Relaxed structures: TaOF2

Superlattices of TaOF2 and MnOF2 were built with (001) interfaces. Each has n planes of Ta and then n of Mn, and n was varied. Each stands free: its atoms and lattice relaxed, so the two kinds of layer share one in-plane lattice. The two pure crystals are given unstrained, in the same structure.

TaOF2 (P4/mmm), relaxed in LDA (SIESTA):
{"group": "P4/mmm", "cell": {"a": 3.999, "c": 3.817}, "sites": [["F", "2e", 0, 0.5, 0.5], ["O", "1c", 0.5, 0.5, 0], ["Ta", "1d", 0.5, 0.5, 0.5]]}

TaMnO2F4 (P4/mmm), 1 + 1 superlattice, spin-polarized, unstable to distortion according to a learned potential, relaxed in PBEsol (VASP):
{"group": "P4/mmm", "cell": {"a": 3.989, "c": 7.389}, "sites": [["F", "2e", 0, 0.5, 0.5], ["F", "2f", 0, 0.5, 0], ["Mn", "1a", 0, 0, 0], ["O", "2g", 0, 0, 0.2498], ["Ta", "1b", 0, 0, 0.5]]}

TaMnO2F4 (P4/mmm), 1 + 1 superlattice, spin-polarized, unstable to distortion according to a learned potential, relaxed in LDA (SIESTA):
{"group": "P4/mmm", "cell": {"a": 3.921, "c": 7.296}, "sites": [["F", "2e", 0, 0.5, 0.5], ["F", "2f", 0, 0.5, 0], ["Mn", "1a", 0, 0, 0], ["O", "2g", 0, 0, 0.2484], ["Ta", "1b", 0, 0, 0.5]]}

TaMnO2F4 (P4/mmm), 2 + 2 superlattice, spin-polarized, not the ground state, unstable to distortion according to a learned potential, relaxed in r2SCAN (VASP):
{"group": "P4/mmm", "cell": {"a": 3.984, "c": 14.957}, "sites": [["F", "4i", 0, 0.5, 0.1275], ["F", "4i", 0, 0.5, 0.3761], ["Mn", "2g", 0, 0, 0.1172], ["O", "1a", 0, 0, 0], ["O", "1b", 0, 0, 0.5], ["O", "2g", 0, 0, 0.249], ["Ta", "2g", 0, 0, 0.3679]]}

TaMnO2F4 (P4/mmm), 2 + 2 superlattice, spin-polarized, not the ground state, unstable to distortion according to a learned potential, relaxed in PBEsol (VASP):
{"group": "P4/mmm", "cell": {"a": 3.977, "c": 14.888}, "sites": [["F", "4i", 0, 0.5, 0.1265], ["F", "4i", 0, 0.5, 0.3753], ["Mn", "2g", 0, 0, 0.1174], ["O", "1a", 0, 0, 0], ["O", "1b", 0, 0, 0.5], ["O", "2g", 0, 0, 0.2474], ["Ta", "2g", 0, 0, 0.3678]]}

MnOF2 (P4/mmm), spin-polarized, unstable to distortion according to a learned potential, relaxed in r2SCAN (VASP):
{"group": "P4/mmm", "cell": {"a": 3.834, "c": 3.531}, "sites": [["F", "2e", 0, 0.5, 0.5], ["Mn", "1d", 0.5, 0.5, 0.5], ["O", "1c", 0.5, 0.5, 0]]}

MnOF2 (P4/mmm), spin-polarized, unstable to distortion according to a learned potential, relaxed in PBEsol (VASP):
{"group": "P4/mmm", "cell": {"a": 3.832, "c": 3.496}, "sites": [["F", "2e", 0, 0.5, 0.5], ["Mn", "1d", 0.5, 0.5, 0.5], ["O", "1c", 0.5, 0.5, 0]]}
